Relaxed structures: Zr2CoAl8

One point defect at a time was put into Zr2CoAl8: Al vacancy (site 2 of 3); Al vacancy (site 3 of 3); Zr interstitial. The perfect cell has 33 atoms. Its lattice was held, and the atoms relaxed.

Zr2CoAl8 (P4/mmm), relaxed in PBEsol:
{"group": "P4/mmm", "cell": {"a": 4.078, "c": 10.718}, "sites": [["Al", "2e", 0, 0.5, 0.5], ["Al", "2h", 0.5, 0.5, 0.3084], ["Al", "4i", 0, 0.5, 0.1202], ["Co", "1a", 0, 0, 0], ["Zr", "2g", 0, 0, 0.3114]]}

A neutral Al vacancy (site 2 of 3) in Zr2CoAl8 (P4/mmm), 33-atom cell, relaxed in r2SCAN:
{"group": "Cmm2", "cell": {"a": 5.787, "b": 17.36, "c": 10.744}, "sites": [["Al", "2b", 0, 0.5, 0.6942], ["Al", "4c", 0.25, 0.25, 0.1196], ["Al", "4c", 0.25, 0.25, 0.4991], ["Al", "4c", 0.25, 0.25, 0.8804], ["Al", "4e", 0, 0.1647, 0.3083], ["Al", "4e", 0, 0.1662, 0.689], ["Al", "8f", 0.2463, 0.4182, 0.1232], ["Al", "8f", 0.247, 0.418, 0.496], ["Al", "8f", 0.2491, 0.0834, 0.8824], ["Co", "2a", 0, 0, 0.0003], ["Co", "4e", 0, 0.3334, 0.9999], ["Zr", "2a", 0, 0, 0.31], ["Zr", "2a", 0, 0, 0.6898], ["Zr", "4e", 0, 0.3313, 0.3098], ["Zr", "4e", 0, 0.3335, 0.6892]]}

A neutral Al vacancy (site 2 of 3) in Zr2CoAl8 (P4/mmm), 33-atom cell, relaxed in PBEsol:
{"group": "Cmm2", "cell": {"a": 5.767, "b": 17.301, "c": 10.718}, "sites": [["Al", "2b", 0, 0.5, 0.694], ["Al", "4c", 0.25, 0.25, 0.12], ["Al", "4c", 0.25, 0.25, 0.4992], ["Al", "4c", 0.25, 0.25, 0.8798], ["Al", "4e", 0, 0.1647, 0.3086], ["Al", "4e", 0, 0.1661, 0.6886], ["Al", "8f", 0.2455, 0.4184, 0.1243], ["Al", "8f", 0.2458, 0.4183, 0.4953], ["Al", "8f", 0.2489, 0.0834, 0.8821], ["Co", "2a", 0, 0, 0.0008], ["Co", "4e", 0, 0.3334, 0.0001], ["Zr", "2a", 0, 0, 0.3101], ["Zr", "2a", 0, 0, 0.6894], ["Zr", "4e", 0, 0.3311, 0.3101], ["Zr", "4e", 0, 0.3336, 0.6889]]}

A neutral Al vacancy (site 3 of 3) in Zr2CoAl8 (P4/mmm), 33-atom cell, relaxed in r2SCAN:
32
Lattice="4.0918 4.0918 0 -4.0918 8.1837 0 0 0 10.7438" pbc="T T T"
Co 0 8.184 0.008
Al -1.989 4.008 1.264
Al 2.046 4.092 1.257
Al -0.038 6.148 1.28
Al -2.103 8.268 1.264
Al 0.038 10.219 1.28
Al 2.011 2.043 3.281
Zr 0.009 4.118 3.32
Al -2.046 6.138 3.313
Al 2.081 6.141 3.281
Zr 0 8.184 3.31
Zr -0.009 12.25 3.32
Al 0 2.046 5.34
Al -2.037 4.091 5.358
Al 2.046 4.092 5.364
Al 0.02 6.138 5.361
Al -2.055 8.184 5.358
Al -0.02 10.229 5.361
Al 2.032 2.044 7.445
Zr 0.006 4.082 7.419
Zr 4.085 4.102 7.419
Al -2.046 6.138 7.402
Al 2.06 6.139 7.445
Zr 0 8.184 7.403
Al 0.005 6.164 9.445
Al -0.005 10.204 9.445
Al -2.036 4.103 9.46
Al 2.046 4.092 9.464
Al -2.055 8.173 9.46
Al 0 2.046 9.834
Co 0.002 4.206 10.697
Co -0.002 12.161 10.697

A neutral Al vacancy (site 3 of 3) in Zr2CoAl8 (P4/mmm), 33-atom cell, relaxed in PBEsol:
32
Lattice="4.0779 4.0779 0 -4.0779 8.1558 0 0 0 10.7177" pbc="T T T"
Co 0 8.156 0.009
Al -1.979 3.975 1.265
Al 2.039 4.078 1.259
Al -0.054 6.129 1.286
Al -2.099 8.259 1.265
Al 0.054 10.182 1.286
Al 1.998 2.038 3.268
Zr 0.01 4.104 3.316
Al -2.039 6.117 3.309
Al 2.08 6.118 3.268
Zr 0 8.156 3.306
Zr -0.01 12.207 3.316
Al 0 2.039 5.329
Al -2.03 4.077 5.344
Al 0.022 6.117 5.347
Al -2.048 8.157 5.344
Al -0.022 10.195 5.347
Al 2.039 4.078 5.35
Al 2.02 2.036 7.427
Zr 0.007 4.069 7.398
Zr 4.071 4.086 7.398
Al -2.039 6.117 7.379
Al 2.058 6.12 7.427
Zr 0 8.156 7.379
Al -2.029 4.099 9.43
Al 2.039 4.078 9.432
Al 0.011 6.146 9.414
Al -2.049 8.135 9.43
Al -0.011 10.166 9.414
Al 0 2.039 9.826
Co 0.004 4.194 10.673
Co -0.004 12.118 10.673

A neutral Zr interstitial in Zr2CoAl8 (P4/mmm), 33-atom cell, relaxed in r2SCAN:
34
Lattice="4.0918 4.0918 0 -4.0918 8.1837 0 0 0 10.7438" pbc="T T T"
Co -0.005 8.128 0.018
Co 0.004 12.211 0.018
Al -0.056 1.998 1.284
Al 2.034 4.088 1.284
Al 0.056 6.066 1.284
Al -2.046 8.124 1.263
Al 2.058 8.068 1.284
Al 0 10.169 1.263
Zr 0 4.032 3.346
Al -2.039 6.07 3.308
Al 2.046 6.078 3.294
Zr -0.01 8.133 3.334
Al -2.053 10.177 3.308
Zr 0.01 12.205 3.334
Al 0.013 2 5.357
Al 2.031 4.019 5.357
Al -0.013 6.063 5.357
Al -2.046 8.123 5.355
Al 2.061 8.136 5.357
Al 0 10.169 5.355
Al 2.046 6.078 7.23
Zr 4.049 4.075 7.394
Al -2.093 6.125 7.363
Zr 0.043 8.08 7.394
Al -1.999 10.122 7.363
Zr 0 4.032 7.492
Al -2.046 8.124 9.434
Al 0.001 10.169 9.434
Al 0.436 1.889 9.457
Al 2.143 3.594 9.457
Al -2.143 4.468 9.457
Al -0.438 6.175 9.457
Zr 2.045 6.077 9.967
Co 0 4.032 10.696

A neutral Zr interstitial in Zr2CoAl8 (P4/mmm), 33-atom cell, relaxed in PBEsol:
34
Lattice="4.0779 4.0779 0 -4.0779 8.1558 0 0 0 10.7177" pbc="T T T"
Co 0.001 8.096 0.013
Co 0 12.175 0.013
Al -0.026 1.991 1.288
Al 2.027 4.043 1.289
Al 0.025 6.045 1.289
Al -2.039 8.095 1.266
Al 2.051 8.07 1.288
Al -0.001 10.135 1.266
Zr 0 4.018 3.346
Al -2.033 6.051 3.299
Al 2.039 6.057 3.278
Zr -0.008 8.104 3.334
Al -2.045 10.141 3.299
Zr 0.008 12.165 3.334
Al 0.004 1.994 5.347
Al 2.024 4.014 5.347
Al -0.004 6.042 5.347
Al -2.039 8.096 5.337
Al 2.054 8.1 5.347
Al 0 10.135 5.337
Al -2.084 6.102 7.33
Al 2.04 6.058 7.267
Al -1.994 10.09 7.33
Zr 4.041 4.054 7.367
Zr 0.036 8.059 7.367
Zr 0.001 4.019 7.461
Al 0.419 1.888 9.411
Al 2.132 3.592 9.414
Al -2.13 4.437 9.411
Al -0.426 6.15 9.414
Al -2.038 8.102 9.406
Al 0.006 10.136 9.406
Zr 2.036 6.054 10
Co 0 4.018 10.664
